Relaxed structures: SiC

The amount of Al in SiC was varied, by putting it in place of one Si atom (site 6 of 7) in cells of 42 and 14 atoms. In each cell the atoms and the lattice relaxed.

Al substituting for Si (site 6 of 7) in SiC (R3m), 4.76% Al, relaxed in PBE (VASP):
42
Lattice="4.6538 -2.6869 0.0013 -4.6541 -2.6875 -0.0007 1.5475 -0.8934 -17.765" pbc="T T T"
C -1.556 -2.685 -17.136
C 1.547 -2.685 -17.144
C 4.65 -2.684 -17.144
Si -1.555 -2.685 -15.224
Si 1.548 -2.685 -15.239
Si 4.65 -2.685 -15.238
C 1.539 -4.472 -14.621
C 0.005 -1.785 -14.622
C 3.099 -1.799 -14.621
Si -1.555 -4.473 -12.702
Si 1.551 -4.478 -12.702
Si -0.007 -1.791 -12.702
C -1.555 -2.685 -12.156
C 1.548 -2.685 -12.061
C 4.65 -2.685 -12.061
Al -1.554 -2.686 -10.164
Si 1.548 -2.686 -10.145
Si 4.651 -2.685 -10.144
C 0.068 -3.622 -9.48
C 3.1 -3.5 -9.479
C 1.479 -0.935 -9.48
Si 0.007 -3.587 -7.609
Si 3.101 -3.573 -7.609
Si 1.543 -0.899 -7.609
C -1.553 -4.471 -6.961
C 1.556 -4.481 -6.96
C -0.007 -1.794 -6.961
Si -1.552 -4.476 -5.063
Si 1.553 -4.48 -5.062
Si -0.003 -1.793 -5.063
C 0.001 -3.583 -4.426
C 3.102 -3.581 -4.425
C 1.549 -0.896 -4.426
Si 0 -3.583 -2.528
Si 3.103 -3.582 -2.527
Si 1.551 -0.896 -2.528
C -1.552 -2.687 -1.902
C 1.551 -2.687 -1.901
C 4.654 -2.686 -1.9
Si -4.653 -2.687 0
Si -1.553 -2.687 0
Si 1.551 -2.688 0.002

Al substituting for Si (site 6 of 7) in SiC (R3m), 14.3% Al, relaxed in PBE (VASP):
14
Lattice="-1.5506 2.6857 0 1.5506 2.6857 0 -1.5506 -0.8952 -18.0537" pbc="T T T"
C -1.551 2.686 -17.449
Si -1.551 2.686 -15.544
C -1.551 0.895 -14.922
Si -1.551 0.895 -12.999
C -1.551 2.686 -12.391
Al -1.551 2.686 -10.393
C 0 1.79 -9.495
Si 0 1.79 -7.644
C 0 3.581 -6.987
Si 0 3.581 -5.088
C 0 1.79 -4.45
Si 0 1.79 -2.553
C -1.551 2.686 -1.924
Si -1.551 2.686 -0.024
